Relaxed structures: LaTeF

Films of LaTeF with (100) faces were cut to different thicknesses. Each has the bulk's composition, and bare surfaces. The in-plane lattice was held at the bulk's, and all atoms relaxed.

The (100) surface of LaTeF (P4/nmm), 4.3 Å film, relaxed in PBEsol (Quantum ESPRESSO):
6
Lattice="4.252 0 0 0 7.5406 0 0 0 15.1258" pbc="T T F"
Te 0 3.298 5.721
F 2.126 6.884 7.039
La 2.126 1.811 7.479
La 0 5.73 7.647
F 0 0.657 8.087
Te 2.126 4.242 9.405

The (100) surface of LaTeF (P4/nmm), 6.4 Å film, relaxed in PBEsol (Quantum ESPRESSO):
9
Lattice="4.252 0 0 0 7.5406 0 0 0 17.2516" pbc="T T F"
F 2.126 6.564 5.569
Te 0 2.926 6.356
La 0 6.126 6.472
F 0 0.294 8.626
La 2.126 2.093 8.626
Te 2.126 5.293 8.626
La 0 6.126 10.779
Te 0 2.926 10.895
F 2.126 6.564 11.682

The (100) surface of LaTeF (P4/nmm), 8.5 Å film, relaxed in PBEsol (Quantum ESPRESSO):
12
Lattice="4.252 0 0 0 7.5406 0 0 0 19.3774" pbc="T T F"
Te 0 3.254 5.745
F 2.126 7.194 6.301
La 0 6.134 6.799
F 0 0.711 7.763
La 2.126 2.049 7.794
Te 2.126 5.165 8.98
Te 0 2.376 10.397
La 0 5.491 11.584
F 2.126 6.83 11.614
La 2.126 1.407 12.578
F 0 0.346 13.077
Te 2.126 4.287 13.633

The (100) surface of LaTeF (P4/nmm), 10.6 Å film, relaxed in PBEsol (Quantum ESPRESSO):
15
Lattice="4.252 0 0 0 7.5406 0 0 0 21.5032" pbc="T T F"
F 2.126 5.649 5.065
La 0 5.39 6.042
Te 0 2.36 6.233
Te 2.126 5.556 8.42
La 2.126 2.021 8.665
F 0 0.717 9.025
F 2.126 0.537 10.752
Te 0 3.431 10.752
La 0 6.638 10.752
F 0 0.717 12.478
La 2.126 2.021 12.838
Te 2.126 5.556 13.083
Te 0 2.36 15.271
La 0 5.39 15.462
F 2.126 5.649 16.439
